Hexagonal PdPt2CoGe2 from first principles

The starting structure is that of Co2Ge (P6_3/mmc), with 1/2 of the Co replaced by Pt and 1/4 of the Co replaced by Pd in one ordered arrangement.

Method
We optimised the atoms and lattice with plane-wave PBEsol in VASP, keeping the symmetry. We then ran the hybrid HSE06 (our DFT code) on the result. For comparison we relaxed it with the machine-learned potential SevenNet-l3i5 and r2SCAN (our DFT code).

Computing times, on virtual CPUs of a shared AMD EPYC server
Method | k-points | One run
PBEsol (VASP) | 11×11×7 | not given
r2SCAN (our DFT code) | 11×11×7 | 38 s on 1 CPU
HSE06 (our DFT code) | 9×9×6 | 60 s on 6 CPUs
RPA@r2SCAN (VASP) | n/a | not given
SevenNet-l3i5 | n/a | under 1 s on 1 CPU
One run is the wall time to compute the 6-atom cell from scratch, at fixed geometry with those k-points, plus any analysis of its bands, orbitals and charges, which differs between methods. The RPA's time for a cell covers about twenty starts of its program, on the primitive cell and several k-meshes, which count as one run.

A machine-learned potential finds that this structure, once disturbed, distorts and gains at least 84 meV per atom. The properties listed below are for a state with no moment on Co. HSE06 tends to make a metal's bands too wide and its moments too large, so a GGA is often nearer to measurement. The density of states is a broadened average over interpolated bands, and can be 20% or more from the value at the Fermi level itself.

Properties
Formation energy (eV/atom): PBEsol gives −0.250, SevenNet-l3i5 gives −0.261, r2SCAN gives −0.122
Volume per atom (Å³): PBEsol gives 13.94, SevenNet-l3i5 gives 14.58, r2SCAN gives 14.14
Density of states at E_F (states/eV per atom): PBEsol gives 0.57, HSE06 gives 0.39, r2SCAN gives 0.53
Highest phonon at Γ (cm⁻¹): SevenNet-l3i5 gives 244, r2SCAN gives 254

It has no band gap in PBEsol, and the states at the Fermi level are mainly Co d and Pt d. It has none in HSE06 either.

Stability
At 0 K, r2SCAN finds it unstable against strain. The RPA's numerical error is about 5 meV per atom in a crystal with a clear gap and 15 in one without, or at times three times that, so it doesn't resolve smaller differences. Its formation energies count from magnetic elements whose own energies can be 0.1 to 0.2 eV per atom off. In RPA@r2SCAN (VASP), at the PBEsol geometry and so with some strain energy, this crystal's formation energy from the elements is −0.179 eV/atom.

Structure
data_PdPt2CoGe2
_symmetry_space_group_name_H-M 'P-6m2'
_symmetry_Int_Tables_number 187
_cell_length_a 4.183
_cell_length_b 4.183
_cell_length_c 5.522
_cell_angle_alpha 90
_cell_angle_beta 90
_cell_angle_gamma 120
loop_
_atom_site_label
_atom_site_fract_x
_atom_site_fract_y
_atom_site_fract_z
Co1 0.6667 0.3333 0
Ge1 0.3333 0.6667 0
Ge2 0.6667 0.3333 0.5
Pd1 0.3333 0.6667 0.5
Pt1 0 0 0.2438